Relaxed structures: SrAlO3

Shear strain was applied to SrAlO3 between [110] and [001]. The strain is the decrease of the right angle between them, in hundredths of a radian. Only the atoms relaxed in the strained cells.

SrAlO3 (Pm-3m), relaxed in AM05 (VASP):
{"group": "Pm-3m", "cell": {"a": 3.798}, "sites": [["Al", "1b", 0.5, 0.5, 0.5], ["O", "3c", 0, 0.5, 0.5], ["Sr", "1a", 0, 0, 0]]}

SrAlO3 (Pm-3m), relaxed in revTPSS (VASP):
{"group": "Pm-3m", "cell": {"a": 3.808}, "sites": [["Al", "1b", 0.5, 0.5, 0.5], ["O", "3c", 0, 0.5, 0.5], ["Sr", "1a", 0, 0, 0]]}

SrAlO3 (Pm-3m), relaxed in OFR2 (VASP):
{"group": "Pm-3m", "cell": {"a": 3.793}, "sites": [["Al", "1b", 0.5, 0.5, 0.5], ["O", "3c", 0, 0.5, 0.5], ["Sr", "1a", 0, 0, 0]]}

SrAlO3 (Pm-3m), relaxed in WC (SIESTA):
{"group": "Pm-3m", "cell": {"a": 3.796}, "sites": [["Al", "1b", 0.5, 0.5, 0.5], ["O", "3c", 0, 0.5, 0.5], ["Sr", "1a", 0, 0, 0]]}

SrAlO3 (Pm-3m), +1.5% shear strain between [110] and [001], relaxed in r2SCAN (our DFT code):
{"group": "C2/m", "cell": {"a": 5.37, "b": 5.37, "c": 3.797, "beta": 90.86}, "sites": [["Al", "2d", 0, 0.5, 0.5], ["O", "2b", 0, 0.5, 0], ["O", "4f", 0.25, 0.25, 0.5], ["Sr", "2a", 0, 0, 0]]}

SrAlO3 (Pm-3m), +1.5% shear strain between [110] and [001], relaxed in PBEsol (our DFT code):
{"group": "C2/m", "cell": {"a": 5.358, "b": 5.358, "c": 3.789, "beta": 90.86}, "sites": [["Al", "2d", 0, 0.5, 0.5], ["O", "2b", 0, 0.5, 0], ["O", "4f", 0.25, 0.25, 0.5], ["Sr", "2a", 0, 0, 0]]}

SrAlO3 (Pm-3m), +1.5% shear strain between [110] and [001], relaxed in AM05 (VASP):
{"group": "C2/m", "cell": {"a": 5.371, "b": 5.371, "c": 3.798, "beta": 90.86}, "sites": [["Al", "2d", 0, 0.5, 0.5], ["O", "2b", 0, 0.5, 0], ["O", "4f", 0.25, 0.25, 0.5], ["Sr", "2a", 0, 0, 0]]}

SrAlO3 (Pm-3m), +1.5% shear strain between [110] and [001], relaxed in revTPSS (VASP):
{"group": "C2/m", "cell": {"a": 5.386, "b": 5.386, "c": 3.808, "beta": 90.86}, "sites": [["Al", "2d", 0, 0.5, 0.5], ["O", "2b", 0, 0.5, 0], ["O", "4f", 0.25, 0.25, 0.5], ["Sr", "2a", 0, 0, 0]]}

SrAlO3 (Pm-3m), +1.5% shear strain between [110] and [001], relaxed in OFR2 (VASP):
{"group": "C2/m", "cell": {"a": 5.364, "b": 5.364, "c": 3.793, "beta": 90.86}, "sites": [["Al", "2d", 0, 0.5, 0.5], ["O", "2b", 0, 0.5, 0], ["O", "4f", 0.25, 0.25, 0.5], ["Sr", "2a", 0, 0, 0]]}

SrAlO3 (Pm-3m), +1.5% shear strain between [110] and [001], relaxed in HSE06 (our DFT code):
{"group": "C2/m", "cell": {"a": 5.364, "b": 5.364, "c": 3.793, "beta": 90.86}, "sites": [["Al", "2d", 0, 0.5, 0.5], ["O", "2b", 0, 0.5, 0], ["O", "4f", 0.25, 0.25, 0.5], ["Sr", "2a", 0, 0, 0]]}

SrAlO3 (Pm-3m), +1.5% shear strain between [110] and [001], relaxed in WC (SIESTA):
{"group": "C2/m", "cell": {"a": 5.369, "b": 5.369, "c": 3.797, "beta": 90.86}, "sites": [["Al", "2d", 0, 0.5, 0.5], ["O", "2b", 0, 0.5, 0], ["O", "4f", 0.25, 0.25, 0.5], ["Sr", "2a", 0, 0, 0]]}

SrAlO3 (Pm-3m), +3% shear strain between [110] and [001], relaxed in r2SCAN (our DFT code):
{"group": "C2/m", "cell": {"a": 5.371, "b": 5.37, "c": 3.798, "beta": 91.72}, "sites": [["Al", "2d", 0, 0.5, 0.5], ["O", "2b", 0, 0.5, 0], ["O", "4f", 0.25, 0.25, 0.5], ["Sr", "2a", 0, 0, 0]]}

SrAlO3 (Pm-3m), +3% shear strain between [110] and [001], relaxed in PBEsol (our DFT code):
{"group": "C2/m", "cell": {"a": 5.358, "b": 5.358, "c": 3.789, "beta": 91.72}, "sites": [["Al", "2d", 0, 0.5, 0.5], ["O", "2b", 0, 0.5, 0], ["O", "4f", 0.25, 0.25, 0.5], ["Sr", "2a", 0, 0, 0]]}

SrAlO3 (Pm-3m), +3% shear strain between [110] and [001], relaxed in AM05 (VASP):
{"group": "C2/m", "cell": {"a": 5.372, "b": 5.371, "c": 3.799, "beta": 91.72}, "sites": [["Al", "2d", 0, 0.5, 0.5], ["O", "2b", 0, 0.5, 0], ["O", "4f", 0.25, 0.25, 0.5], ["Sr", "2a", 0, 0, 0]]}

SrAlO3 (Pm-3m), +3% shear strain between [110] and [001], relaxed in revTPSS (VASP):
{"group": "C2/m", "cell": {"a": 5.386, "b": 5.386, "c": 3.809, "beta": 91.72}, "sites": [["Al", "2d", 0, 0.5, 0.5], ["O", "2b", 0, 0.5, 0], ["O", "4f", 0.25, 0.25, 0.5], ["Sr", "2a", 0, 0, 0]]}

SrAlO3 (Pm-3m), +3% shear strain between [110] and [001], relaxed in OFR2 (VASP):
{"group": "C2/m", "cell": {"a": 5.364, "b": 5.364, "c": 3.793, "beta": 91.72}, "sites": [["Al", "2d", 0, 0.5, 0.5], ["O", "2b", 0, 0.5, 0], ["O", "4f", 0.25, 0.25, 0.5], ["Sr", "2a", 0, 0, 0]]}

SrAlO3 (Pm-3m), +3% shear strain between [110] and [001], relaxed in HSE06 (our DFT code):
{"group": "C2/m", "cell": {"a": 5.364, "b": 5.364, "c": 3.793, "beta": 91.72}, "sites": [["Al", "2d", 0, 0.5, 0.5], ["O", "2b", 0, 0.5, 0], ["O", "4f", 0.25, 0.25, 0.5], ["Sr", "2a", 0, 0, 0]]}

SrAlO3 (Pm-3m), +3% shear strain between [110] and [001], relaxed in WC (SIESTA):
{"group": "C2/m", "cell": {"a": 5.37, "b": 5.369, "c": 3.797, "beta": 91.72}, "sites": [["Al", "2d", 0, 0.5, 0.5], ["O", "2b", 0, 0.5, 0], ["O", "4f", 0.25, 0.25, 0.5], ["Sr", "2a", 0, 0, 0]]}

SrAlO3 (Pm-3m), +4.5% shear strain between [110] and [001], relaxed in r2SCAN (our DFT code):
{"group": "C2/m", "cell": {"a": 5.371, "b": 5.37, "c": 3.798, "beta": 92.58}, "sites": [["Al", "2d", 0, 0.5, 0.5], ["O", "2b", 0, 0.5, 0], ["O", "4f", 0.25, 0.25, 0.5], ["Sr", "2a", 0, 0, 0]]}

SrAlO3 (Pm-3m), +4.5% shear strain between [110] and [001], relaxed in PBEsol (our DFT code):
{"group": "C2/m", "cell": {"a": 5.359, "b": 5.358, "c": 3.789, "beta": 92.58}, "sites": [["Al", "2d", 0, 0.5, 0.5], ["O", "2b", 0, 0.5, 0], ["O", "4f", 0.25, 0.25, 0.5], ["Sr", "2a", 0, 0, 0]]}

SrAlO3 (Pm-3m), +4.5% shear strain between [110] and [001], relaxed in AM05 (VASP):
{"group": "C2/m", "cell": {"a": 5.373, "b": 5.371, "c": 3.799, "beta": 92.58}, "sites": [["Al", "2d", 0, 0.5, 0.5], ["O", "2b", 0, 0.5, 0], ["O", "4f", 0.25, 0.25, 0.5], ["Sr", "2a", 0, 0, 0]]}

SrAlO3 (Pm-3m), +4.5% shear strain between [110] and [001], relaxed in revTPSS (VASP):
{"group": "C2/m", "cell": {"a": 5.387, "b": 5.386, "c": 3.809, "beta": 92.58}, "sites": [["Al", "2d", 0, 0.5, 0.5], ["O", "2b", 0, 0.5, 0], ["O", "4f", 0.25, 0.25, 0.5], ["Sr", "2a", 0, 0, 0]]}

SrAlO3 (Pm-3m), +4.5% shear strain between [110] and [001], relaxed in OFR2 (VASP):
{"group": "C2/m", "cell": {"a": 5.365, "b": 5.364, "c": 3.794, "beta": 92.58}, "sites": [["Al", "2d", 0, 0.5, 0.5], ["O", "2b", 0, 0.5, 0], ["O", "4f", 0.25, 0.25, 0.5], ["Sr", "2a", 0, 0, 0]]}

SrAlO3 (Pm-3m), +4.5% shear strain between [110] and [001], relaxed in HSE06 (our DFT code):
{"group": "C2/m", "cell": {"a": 5.365, "b": 5.364, "c": 3.794, "beta": 92.58}, "sites": [["Al", "2d", 0, 0.5, 0.5], ["O", "2b", 0, 0.5, 0], ["O", "4f", 0.25, 0.25, 0.5], ["Sr", "2a", 0, 0, 0]]}

SrAlO3 (Pm-3m), +4.5% shear strain between [110] and [001], relaxed in WC (SIESTA):
{"group": "C2/m", "cell": {"a": 5.37, "b": 5.369, "c": 3.797, "beta": 92.58}, "sites": [["Al", "2d", 0, 0.5, 0.5], ["O", "2b", 0, 0.5, 0], ["O", "4f", 0.25, 0.25, 0.5], ["Sr", "2a", 0, 0, 0]]}
